Trigonal Ge4S2Se5Te from first principles

This crystal was derived from Hf4S2Se5Te (P3m1; itself made from HfSe2 by substitution) by replacing Hf by Ge.

Method
r2SCAN+D3(BJ): meta-GGA DFT (our DFT code), gave the structure
HSE06+D3(BJ): hybrid DFT (VASP), at the r2SCAN+D3(BJ) geometry
rVV10: plane-wave DFT (our DFT code), relaxed for itself

Computing times, on virtual CPUs of a shared AMD EPYC server
Method | k-points | One run
r2SCAN+D3(BJ) (our DFT code) | 10×10×1 | 76 s on 1 CPU
rVV10 (our DFT code) | 10×10×1 | 36 s on 1 CPU
r2SCAN (VASP) | 10×10×1 | not given
HSE06+D3(BJ) (VASP) | 10×10×1 | not given
One run is the wall time to compute the 12-atom cell from scratch, at fixed geometry with those k-points, plus any analysis of its bands, orbitals and charges, which differs between methods. HSE06+D3(BJ) (VASP) takes its exact exchange from every second k-point along each axis.

The formation energy's elemental references include the S8 molecule. HSE06+D3(BJ) tends to make a metal's bands too wide and its moments too large, so a GGA is often nearer to measurement. The density of states is a broadened average over interpolated bands, and can be 20% or more from the value at the Fermi level itself.

Properties
Property | Method and value
Formation energy (eV/atom) | r2SCAN+D3(BJ) gives −0.162, rVV10 gives −0.103
Volume per atom (Å³) | r2SCAN+D3(BJ) gives 22.63, rVV10 gives 23.61
Density of states within 0.4 eV of E_F (states/eV per atom) | r2SCAN+D3(BJ) gives 0.26, HSE06+D3(BJ) gives 0.19, rVV10 gives 0.42
Highest phonon at Γ (cm⁻¹) | r2SCAN+D3(BJ) gives 361, rVV10 gives 321

It has no band gap in r2SCAN+D3(BJ), and the states at the Fermi level are mainly Se p and Te p. It has none in HSE06+D3(BJ) either.

Stability
At 0 K, r2SCAN+D3(BJ) finds no imaginary vibration at the zone centre, though rVV10 finds a vibration that is very soft or unstable.

Structure
The crystal is trigonal (P3m1). Its primitive cell in POSCAR format:
Ge4S2Se5Te
1.0
3.5543 0 0
-1.7772 3.0781 0
0 0 24.8185
S Se Te Ge
2 5 1 4
Direct
0.6667 0.3333 0.1993
0.3333 0.6667 0.5595
0.6667 0.3333 0.4449
0.3333 0.6667 0.3142
0.6667 0.3333 0.6842
0.6667 0.3333 0.93
0.3333 0.6667 0.8049
0.3333 0.6667 0.0706
0 0 0.9888
0 0 0.2544
0 0 0.5049
0 0 0.7442